Relaxed structures: Mo2SSe3

In Mo2SSe3, one S atom in 4 was replaced by P, Cl or I. All runs used one cell of 24 atoms, in which the atoms and the lattice relaxed.

P substituting for S in Mo2SSe3 (P3m1), 1 in 4, relaxed in PBE+D3(BJ) (VASP):
{"group": "P3m1", "cell": {"a": 6.511, "c": 12.355}, "sites": [["Mo", "1a", 0, 0, 0.761], ["Mo", "1c", "2/3", "1/3", 0.2455], ["Mo", "3d", 0.0003, 0.5001, 0.7605], ["Mo", "3d", 0.1668, 0.3337, 0.2444], ["P", "1c", "2/3", "1/3", 0.8831], ["S", "3d", 0.167, 0.3341, 0.8817], ["Se", "1a", 0, 0, 0.1089], ["Se", "1a", 0, 0, 0.3805], ["Se", "1c", "2/3", "1/3", 0.6236], ["Se", "3d", 0.0006, 0.5003, 0.3811], ["Se", "3d", 0.1655, 0.331, 0.6228], ["Se", "3d", 0.5012, 0.0023, 0.1086]]}

Cl substituting for S in Mo2SSe3 (P3m1), 1 in 4, relaxed in PBE+D3(BJ) (VASP):
{"group": "P3m1", "cell": {"a": 6.493, "c": 12.565}, "sites": [["Cl", "1c", "2/3", "1/3", 0.8849], ["Mo", "1a", 0, 0, 0.7557], ["Mo", "1c", "2/3", "1/3", 0.248], ["Mo", "3d", 0.0078, 0.5039, 0.7564], ["Mo", "3d", 0.1666, 0.3331, 0.2481], ["S", "3d", 0.1662, 0.3324, 0.8772], ["Se", "1a", 0, 0, 0.1135], ["Se", "1a", 0, 0, 0.3825], ["Se", "1c", "2/3", "1/3", 0.6232], ["Se", "3d", 0.0005, 0.5002, 0.1137], ["Se", "3d", 0.1675, 0.335, 0.6196], ["Se", "3d", 0.5001, 0.0002, 0.3824]]}

I substituting for S in Mo2SSe3 (P3m1), 1 in 4, relaxed in PBE+D3(BJ) (VASP):
{"group": "P3m1", "cell": {"a": 6.524, "c": 12.807}, "sites": [["I", "1c", "2/3", "1/3", 0.9025], ["Mo", "1a", 0, 0, 0.7501], ["Mo", "1c", "2/3", "1/3", 0.251], ["Mo", "3d", 0.0109, 0.5054, 0.7497], ["Mo", "3d", 0.1662, 0.3324, 0.2521], ["S", "3d", 0.1664, 0.3327, 0.8688], ["Se", "1a", 0, 0, 0.1195], ["Se", "1a", 0, 0, 0.3837], ["Se", "1c", "2/3", "1/3", 0.6223], ["Se", "3d", 0.0028, 0.5014, 0.1207], ["Se", "3d", 0.1666, 0.3332, 0.6158], ["Se", "3d", 0.5004, 0.0008, 0.3832]]}
